Computed properties of CoNiSSe (P3m1)

This crystal was derived from Ni2SSe (P-6m2; itself made from NiSe by substitution) by making a 1 + 1 superlattice of Ni and Co (0001) planes.

How was it computed?
We optimised the atoms and lattice with plane-wave PBE in VASP, keeping the symmetry. For comparison we relaxed it with the machine-learned potential MACE-MPA-0, r2SCAN (VASP) and PBEsol (GPAW).

Computing times, on virtual CPUs of a shared server
Method | k-points | One run
PBE (VASP) | 13×13×8 | not given
PBEsol (GPAW) | 13×13×8 | 2.9 min on 2 CPUs
r2SCAN (VASP) | 13×13×8 | not given
MACE-MPA-0 | n/a | under 1 s on 1 CPU
One run is the wall time to compute the 4-atom cell from scratch, at fixed geometry with those k-points, plus any analysis of its bands, orbitals and charges, which differs between methods.

A machine-learned potential finds that this structure, once disturbed, distorts and gains at least 11 meV per atom. The density of states is a broadened average over interpolated bands, and can be 20% or more from the value at the Fermi level itself. The properties listed below are for a state with no moment on Co or Ni. The formation energy's elemental references include the S8 molecule.

What does the calculation predict?
Method | Formation energy (eV/atom) | Volume per atom (Å³) | Density of states within 0.4 eV of E_F (states/eV per atom)
PBE | −0.220 | 14.05 | 0.86
MACE-MPA-0 | −0.215 | 14.24 | n/a
r2SCAN | −0.263 | 13.82 | 0.70
PBEsol | −0.306 | 13.42 | 0.81

It has no band gap in PBE, and the states at the Fermi level are mainly Co d and Ni d.

What is known of its stability?
At 0 K, MACE-MPA-0 finds it unstable, with imaginary vibration at the zone centre (down to 25i cm⁻¹).

Where are the atoms?
The crystal is trigonal (P3m1). Its primitive cell in fractional coordinates:
a, b, c = 3.517, 3.517, 5.246 Å; α, β, γ = 90°, 90°, 120°
S 0 0 0.983
Co 0.6667 0.3333 0.765
Ni 0.6667 0.3333 0.241
Se 0.3333 0.6667 0.5111